Relaxed structures: CsCrCl3

In CsCrCl3, every Cl atom was replaced by F, Br or I. Each began in the structure of CsCrCl3, and the atoms and the lattice relaxed within its symmetry.

CsCrCl3 (C2/m), spin-polarized, not the ground state, relaxed in PBEsol (VASP):
{"group": "C2/m", "cell": {"a": 12.416, "b": 7.117, "c": 6.119, "beta": 91.22}, "sites": [["Cl", "4i", 0.1607, 0, 0.7127], ["Cl", "8j", 0.0771, 0.2346, 0.2337], ["Cr", "2a", 0, 0, 0], ["Cr", "2c", 0, 0, 0.5], ["Cs", "4i", 0.1677, 0.5, 0.753]]}

CsCrI3 (P63/mmc), spin-polarized, unstable to distortion according to a learned potential, relaxed in PBEsol (VASP):
{"group": "P6_3/mmc", "cell": {"a": 7.975, "c": 6.703}, "sites": [["Cr", "2a", 0, 0, 0], ["Cs", "2d", "1/3", "2/3", 0.75], ["I", "6h", 0.1641, 0.3283, 0.25]]}

CsCrBr3 (C2/m), held on the lattice of CsCrCl3, spin-polarized, relaxed in PBEsol (VASP):
{"group": "C2/m", "cell": {"a": 12.417, "b": 7.117, "c": 6.119, "beta": 91.21}, "sites": [["Br", "4i", 0.168, 0, 0.7522], ["Br", "8j", 0.0839, 0.2528, 0.2512], ["Cr", "2a", 0, 0, 0], ["Cr", "2c", 0, 0, 0.5], ["Cs", "4i", 0.167, 0.5, 0.75]]}
